Monoclinic WCu5 from first principles

WCu5 was built from WMo5 (C2/m) by replacing Mo by Cu.

How was it computed?
The DFT code relaxed the cell in r2SCAN, with the DFT code's soft PAW datasets, plane waves to 500 eV, Gaussian smearing of 0.1 eV. A copy was also relaxed with the hybrid HSE12s and the machine-learned potential PET-OMat-S.

Computing times, on virtual CPUs of a shared AMD EPYC server
Method | k-points | One run
r2SCAN | 10×10×9 | 98 s on 1 CPU
r2SCAN (second run) | 10×10×9 | 1.9 min on 2 CPUs
HSE12s | 8×8×7 | 73 s on 6 CPUs
PET-OMat-S | n/a | under 1 s on 1 CPU
One run is the wall time to compute the 6-atom cell from scratch, at fixed geometry with those k-points, plus any analysis of its bands, orbitals and charges, which differs between methods.

A machine-learned potential finds that this structure, once disturbed, distorts and gains at least 55 meV per atom. HSE12s tends to make a metal's bands too wide and its moments too large, so a GGA is often nearer to measurement. HSE12s is a refit of the screened hybrid HSE06, with more exact exchange of half the range. The density of states is a broadened average over interpolated bands, and can be 20% or more from the value at the Fermi level itself.

What does the calculation predict?
Property | r2SCAN | HSE12s | PET-OMat-S
Formation energy (eV/atom) | 0.376 | n/a | 0.351
Volume per atom (Å³) | 12.32 | 12.68 | 12.70
Density of states at E_F (states/eV per atom) | 0.64 | 0.44 | n/a
Highest phonon at Γ (cm⁻¹) | 259 | n/a | 256

It has no band gap in r2SCAN, and the states at the Fermi level are mainly W d and Cu d. It has none in HSE12s either.

What is known of its stability?
At 0 K, r2SCAN finds no imaginary vibration at the zone centre, though PBEsol in a DFT program finds it unstable against strain. In r2SCAN it is unstable against its elements.

Where are the atoms?
The crystal is monoclinic (C2/m). Its primitive cell in extended XYZ format, in Å:
6
Lattice="4.1307 -2.1115 -0.0864 4.1307 2.1115 -0.0864 -2.8007 0 4.297" pbc="T T T"
Cu -1.4 0 2.149
Cu -0.111 0 4.208
Cu 5.572 0 -0.084
Cu 1.374 0 2.188
Cu 4.087 0 1.936
W 0 0 0